Relaxed structures: YSc3S8

In YSc3S8, every Sc atom was replaced by La or Lu. Each began in the structure of YSc3S8, and the atoms and the lattice relaxed within its symmetry.

YSc3S8 (P1), relaxed in PBEsol (our DFT code):
12
Lattice="-4.2664 2.0054 -0.0124 4.2699 6.0236 0.0149 -3.5878 -2.0111 -6.9307" pbc="T T T"
S -4.857 1.919 -5.911
S -0.512 4.092 -5.89
Y -2.209 2.013 -5.398
Sc -2.207 6.015 -5.426
S -2.936 -0.083 -3.74
S -2.948 4.097 -3.728
S -0.648 6 -3.151
S -0.639 2.026 -3.059
Sc -1.37 -0.014 -1.527
Sc -1.395 4.025 -1.522
S -3.025 1.98 -1.097
S 1.24 4.038 -1.121

YSc3S8 (P1), relaxed in optPBE-vdW (VASP):
12
Lattice="-4.3367 2.0325 -0.02 4.3388 6.1018 0.0225 -3.6581 -2.0367 -7.0964" pbc="T T T"
S -4.947 1.949 -6.084
S -0.538 4.144 -6.048
Sc -2.25 6.098 -5.551
Y -2.256 2.036 -5.523
S -2.996 -0.077 -3.828
S -3.012 4.144 -3.825
S -0.654 6.083 -3.22
S -0.651 2.049 -3.142
Sc -1.4 -0.012 -1.561
Sc -1.423 4.076 -1.568
S -3.076 2.007 -1.096
S 1.267 4.088 -1.117

La3YS8 (P1), relaxed in optPBE-vdW (VASP) (doubtful: it relaxed to a cell whose proportions differ from the given one's by over 8%):
12
Lattice="-4.4874 2.304 0.0054 4.4905 6.9204 0.0007 -3.7459 -2.3134 -7.5369" pbc="T T T"
S -5.103 2.384 -6.31
S -0.673 4.518 -6.347
Y -2.319 2.313 -5.871
La -2.3 6.897 -5.799
S -3.143 0.086 -4.242
S -3.128 4.507 -4.187
S -0.62 2.297 -3.484
S -0.562 6.931 -3.349
La -1.463 0.014 -1.702
La -1.422 4.599 -1.668
S -3.116 2.328 -1.123
S 1.39 4.59 -1.103

La3YS8 (P1), relaxed in r2SCAN (our DFT code):
12
Lattice="-4.4621 2.3049 0.0077 4.4653 6.9232 -0.0016 -3.7207 -2.3143 -7.4955" pbc="T T T"
S -5.077 2.386 -6.273
S -0.672 4.519 -6.312
Y -2.303 2.314 -5.833
La -2.284 6.9 -5.765
S -3.133 0.085 -4.221
S -3.117 4.51 -4.168
S -0.606 2.296 -3.463
S -0.547 6.936 -3.33
La -1.455 0.013 -1.696
La -1.412 4.602 -1.662
S -3.09 2.329 -1.117
S 1.389 4.592 -1.098

YLu3S8 (P1), relaxed in optPBE-vdW (VASP):
12
Lattice="-4.4067 2.0992 -0.0149 4.4074 6.2989 0.0155 -3.7066 -2.1003 -7.2628" pbc="T T T"
S -5.012 2.069 -6.179
S -0.578 4.227 -6.161
Y -2.291 2.1 -5.654
Lu -2.288 6.297 -5.662
S -3.059 -0.03 -3.942
S -3.062 4.228 -3.941
S -0.644 2.106 -3.276
S -0.648 6.292 -3.304
Lu -1.415 -0.003 -1.607
Lu -1.423 4.202 -1.607
S -3.112 2.091 -1.122
S 1.296 4.207 -1.12

YLu3S8 (P1), held on the lattice of YSc3S8, relaxed in PBEsol (our DFT code):
12
Lattice="-4.2664 2.0053 -0.0124 4.2699 6.0235 0.0149 -3.5879 -2.011 -6.9307" pbc="T T T"
S -4.826 1.971 -5.846
S -0.528 4.043 -5.836
Y -2.213 2.009 -5.406
Lu -2.211 6.016 -5.419
S -2.948 -0.039 -3.757
S -2.949 4.049 -3.75
S -0.64 6.012 -3.159
S -0.634 2.014 -3.122
Lu -1.368 -0.007 -1.523
Lu -1.379 4.018 -1.515
S -3.036 1.996 -1.12
S 1.226 4.024 -1.117

YLu3S8 (P1), held on the lattice of YSc3S8, relaxed in optPBE-vdW (VASP):
12
Lattice="-4.3368 2.0323 -0.0201 4.3388 6.101 0.0226 -3.6584 -2.0363 -7.0967" pbc="T T T"
S -4.916 2.001 -6.018
S -0.551 4.093 -5.996
Y -2.259 2.034 -5.53
Lu -2.257 6.096 -5.539
S -3.01 -0.032 -3.846
S -3.012 4.096 -3.843
S -0.644 2.038 -3.206
S -0.649 6.093 -3.234
Lu -1.395 -0.005 -1.565
Lu -1.405 4.069 -1.56
S -3.087 2.024 -1.119
S 1.247 4.074 -1.111

YLu3S8 (P1), held on the lattice of YSc3S8, relaxed in r2SCAN (our DFT code):
12
Lattice="-4.3114 2.0268 -0.0175 4.3137 6.0853 0.02 -3.633 -2.0313 -7.0512" pbc="T T T"
S -4.891 1.991 -5.982
S -0.548 4.087 -5.961
Y -2.244 2.029 -5.491
Lu -2.242 6.08 -5.501
S -2.995 -0.037 -3.819
S -2.998 4.09 -3.816
S -0.632 2.034 -3.179
S -0.637 6.076 -3.212
Lu -1.384 -0.005 -1.558
Lu -1.395 4.059 -1.554
S -3.063 2.017 -1.112
S 1.246 4.065 -1.107
